Monoclinic Ni2Co2PtAl5 from first principles

Ni2Co2PtAl5 was built from Ir2Co2PtAl5 (C2/m; itself made from IrAl by substitution) by replacing Ir by Ni.

Method
VASP relaxed the cell in PBEsol, with PBE PAW potentials (Al, Co, Ni, Pt), a 500 eV cutoff, Gaussian smearing of 0.1 eV. A copy was also relaxed with the machine-learned potential PET-OMat-S.

Computing times, on virtual CPUs of a shared Intel Xeon server
Method | k-points | One run
PBEsol (VASP) | 9×9×7 | 2.3 min on 6 CPUs
r2SCAN (VASP) | 9×9×7 | 7.6 min on 8 CPUs
PET-OMat-S | n/a | under 1 s on 1 CPU
One run is the wall time to compute the 10-atom cell from scratch, at fixed geometry with those k-points, plus any analysis of its bands, orbitals and charges, which differs between methods.

The properties listed below are for a state with no moment on Co or Ni. The density of states is a broadened average over interpolated bands, and can be 20% or more from the value at the Fermi level itself. A review of the runs doubts the density of states and formation energy from r2SCAN (VASP), as a missing or small moment may come from starting with too little spin, or none.

Structure
The crystal is monoclinic, C2/m (No. 12), with a = 12.431 Å, b = 4.050 Å, c = 5.032 Å, β = 107.0°. Its sites are Al 4i (0.2952, 0, 0.192), 4i (0.1060, 0, 0.390), 2b (0, 1/2, 0); Co 4i (0.0971, 0, 0.892); Ni 4i (0.7023, 0, 0.289); Pt 2d (0, 1/2, 1/2).

Properties
Method | Formation energy (eV/atom) | Volume per atom (Å³) | Bulk modulus (GPa) | Density of states at E_F (states/eV per atom)
PBEsol | −0.696 | 12.11 | n/a | 0.58
PET-OMat-S | −0.674 | 12.48 | 163 | n/a

It has no band gap in PBEsol, and the states at the Fermi level are mainly Co d and Ni d.

Stability
At 0 K, PET-OMat-S finds no imaginary vibration in a supercell of 80 atoms.